Relaxed structures: PtCu4

Films of PtCu4 with (001) faces were cut to different thicknesses. Each has the bulk's composition, and bare surfaces. Indices refer to the conventional cell of the ordered crystal (Immm). On the cubic axes of the simpler crystal in which Cu and Pt aren't told apart, (001) is of the type {110}. The in-plane lattice was held at the bulk's, and all atoms relaxed.

The (001) surface of PtCu4 (Immm), 6.5 Å film, relaxed in PBEsol:
5
Lattice="2.6641 0 0 0 3.5211 0 0 0 18.248" pbc="T T F"
Cu 0 0 6.573
Cu 1.332 1.761 7.692
Pt 0 0 9.124
Cu 1.332 1.761 10.556
Cu 0 0 11.675

The (001) surface of PtCu4 (Immm), 13.0 Å film, relaxed in PBEsol:
10
Lattice="2.6641 0 0 0 3.5211 0 0 0 24.738" pbc="T T F"
Cu 0 0 6.582
Cu 1.332 1.761 7.704
Pt 0 0 9.134
Cu 1.332 1.761 10.509
Cu 0 0 11.744
Cu 1.332 1.761 12.994
Cu 0 0 14.229
Pt 1.332 1.761 15.604
Cu 0 0 17.034
Cu 1.332 1.761 18.156

The (001) surface of PtCu4 (Immm), 19.5 Å film, relaxed in PBEsol:
15
Lattice="2.6641 0 0 0 3.5211 0 0 0 31.228" pbc="T T F"
Cu 0 0 6.569
Cu 1.332 1.761 7.691
Pt 0 0 9.127
Cu 1.332 1.761 10.5
Cu 0 0 11.742
Cu 1.332 1.761 12.989
Cu 0 0 14.233
Pt 1.332 1.761 15.614
Cu 0 0 16.995
Cu 1.332 1.761 18.239
Cu 0 0 19.486
Cu 1.332 1.761 20.728
Pt 0 0 22.101
Cu 1.332 1.761 23.537
Cu 0 0 24.659
